Relaxed structures: TaNbN2

One point defect at a time was put into TaNbN2: N vacancy (next to 2 Nb and 4 Ta); Ta vacancy. The perfect cell has 32 atoms. Its lattice was held, and the atoms relaxed.

A neutral N vacancy (next to 2 Nb and 4 Ta) in TaNbN2 (Pmm2), 32-atom cell, relaxed in PBE (VASP):
{"group": "Fmm2", "cell": {"a": 11.563, "b": 11.828, "c": 10.239}, "sites": [["N", "4a", 0, 0, 0.6648], ["N", "8b", 0.25, 0.25, 0.1646], ["N", "8c", 0, 0.1246, 0.9195], ["N", "8c", 0, 0.1247, 0.4179], ["N", "8c", 0, 0.2494, 0.1647], ["N", "8d", 0.249, 0, 0.6653], ["N", "16e", 0.2499, 0.1256, 0.9183], ["Nb", "8d", 0.125, 0, 0.8347], ["Nb", "8d", 0.1255, 0, 0.3343], ["Nb", "16e", 0.1245, 0.2493, 0.3335], ["Ta", "16e", 0.1248, 0.1249, 0.5831], ["Ta", "16e", 0.1261, 0.1255, 0.0823]]}

A neutral Ta vacancy in TaNbN2 (Pmm2), 32-atom cell, relaxed in PBE (VASP):
{"group": "Fmm2", "cell": {"a": 11.563, "b": 11.828, "c": 10.239}, "sites": [["N", "8d", 0.1251, 0, 0.6689], ["N", "8d", 0.1288, 0, 0.1562], ["N", "16e", 0.1227, 0.249, 0.1698], ["N", "16e", 0.1253, 0.1241, 0.9133], ["N", "16e", 0.1282, 0.133, 0.4208], ["Nb", "8c", 0, 0.1214, 0.0839], ["Nb", "8c", 0, 0.1266, 0.5818], ["Nb", "16e", 0.2498, 0.1253, 0.5827], ["Ta", "4a", 0, 0, 0.8319], ["Ta", "8b", 0.25, 0.25, 0.3353], ["Ta", "8c", 0, 0.2472, 0.3367], ["Ta", "8d", 0.2372, 0, 0.3316]]}
